TaMoRu3Rh3 (P-6m2)

This crystal was modelled from TaMoRu3Pt3 (P-6m2; itself made from TaMoCo6 by substitution) by replacing Pt by Rh.

How was it computed?
r2SCAN: meta-GGA DFT (our DFT code), gave the structure
PBEsol: plane-wave DFT (our DFT code), relaxed for itself

Computing times, on virtual CPUs of a shared AMD EPYC server
Method | k-points | One run
r2SCAN (our DFT code) | 9×9×9 | 88 s on 1 CPU
PBEsol (our DFT code) | 9×9×9 | 61 s on 1 CPU
r2SCAN+D3(BJ) (our DFT code) | 9×9×9 | 65 s on 1 CPU
OFR2 (VASP) | 9×9×9 | not given
HSE06 (our DFT code) | 7×7×7 | 70 s on 6 CPUs
PBEsol+DMFT (w2dynamics) | 10×10×10 | not given
One run is the wall time to compute the 8-atom cell from scratch, at fixed geometry with those k-points, plus any analysis of its bands, orbitals and charges, which differs between methods. DMFT's k-points and times are for primitive cells, which can have fewer atoms, and one run covers its bands and all the iterations of its loop.

The resistivity is only the part that phonons cause in a perfect, ordered crystal, by the Boltzmann equation with harmonic phonons and no thermal expansion. In tests, half of 74 compounds measured 1.1 to 2 times r2SCAN's value, or 1.2 to 2.1 times PBEsol's, in part from their defects. A quarter measured more, carbides often several times as much, and a few about a third less than was computed. Spin-orbit coupling is left out, and can matter with Ta: in tests with Ta, W, Re, Ir and Pt, leaving it out put the resistivity 4 to 36% low. The mean over directions is the inverse of the mean conductivity, and is near a polycrystal's value.

Where are the atoms?
data_TaMoRu3Rh3
_symmetry_space_group_name_H-M 'P-6m2'
_symmetry_Int_Tables_number 187
_cell_length_a 5.478
_cell_length_b 5.478
_cell_length_c 4.373
_cell_angle_alpha 90
_cell_angle_beta 90
_cell_angle_gamma 120
loop_
_atom_site_label
_atom_site_fract_x
_atom_site_fract_y
_atom_site_fract_z
Mo1 0.6667 0.3333 0
Ru1 0.0011 0.5006 0.5
Ta1 0 0 0.5
Rh1 0.1692 0.3384 0

What does the calculation predict?
Property | r2SCAN | PBEsol
Formation energy (eV/atom) | −0.296 | −0.283
Volume per atom (Å³) | 14.21 | 14.01
Resistivity from phonons at 300 K (mean over directions), in μΩ cm | 18.5 | 20.8
Bulk modulus (GPa) | n/a | 308

It has no band gap in r2SCAN, and the states at the Fermi level are mainly Ru d and Rh d. It has none in HSE06 either. Dynamical mean-field theory (PBEsol+DMFT in w2dynamics; U = 3.2 eV and J = 0.53 eV on Mo d; U = 4.5 eV and J = 0.67 eV on Rh d; U = 4.7 eV and J = 0.62 eV on Ru d) describes the paramagnet at 600 K. Such results depend on U and J. The paramagnet is a Fermi liquid. It has a mass enhancement of 1.1 and no large unscreened d moment.

What is known of its stability?
At 0 K, r2SCAN finds no imaginary vibration in a supercell of 96 atoms.